SrCaMgGa7 (Pmm2)

This crystal was modelled from Sr2MgGa7 (P-4m2) by making a 1 + 1 superlattice of Sr and Ca (001) planes.

Method
We optimised the atoms and lattice with plane-wave r2SCAN in VASP, keeping the symmetry. For comparison we relaxed it with PBEsol (GPAW) and the machine-learned potential PET-OMat-S.

Computing times, on virtual CPUs of a shared Intel Xeon server
Method | k-points | One run
r2SCAN (VASP) | 8×8×3 | not given
r2SCAN (GPAW) | 8×8×3 | 3.2 min on 8 CPUs
PBEsol (GPAW) | 8×8×3 | 4.7 min on 2 CPUs
mBEEF (VASP) | 8×8×3 | not given
PET-OMat-S | n/a | under 1 s on 1 CPU
One run is the wall time to compute the 10-atom cell from scratch, at fixed geometry with those k-points, plus any analysis of its bands, orbitals and charges, which differs between methods.

The density of states is a broadened average over interpolated bands, and can be 20% or more from the value at the Fermi level itself. The k-mesh alone can make changes of about 3% in the density of states, so its trend here is hardly resolved.

Properties
Formation energy (eV/atom): r2SCAN gives −0.449, PBEsol gives −0.402, PET-OMat-S gives −0.387
Volume per atom (Å³): r2SCAN gives 20.78, PBEsol gives 20.81, PET-OMat-S gives 21.71
Bulk modulus (GPa): PET-OMat-S gives 47
Density of states within 0.4 eV of E_F (states/eV per atom): r2SCAN gives 0.22, PBEsol gives 0.26

It has no band gap in r2SCAN.

Stability
At 0 K, PET-OMat-S finds no imaginary vibration in a supercell of 40 atoms.

Structure
The crystal is orthorhombic, Pmm2 (No. 25), with a = 4.322 Å, b = 4.366 Å, c = 11.012 Å. Its sites are Mg 1a (0, 0, 0.9968); Ga 1d (1/2, 1/2, 0.9982), 1d (1/2, 1/2, 0.5016), 1a (0, 0, 0.5036), 1c (1/2, 0, 0.3697), 1b (0, 1/2, 0.6340), 1c (1/2, 0, 0.1407), 1b (0, 1/2, 0.8571); Ca 1c (1/2, 0, 0.7398); Sr 1b (0, 1/2, 0.2585).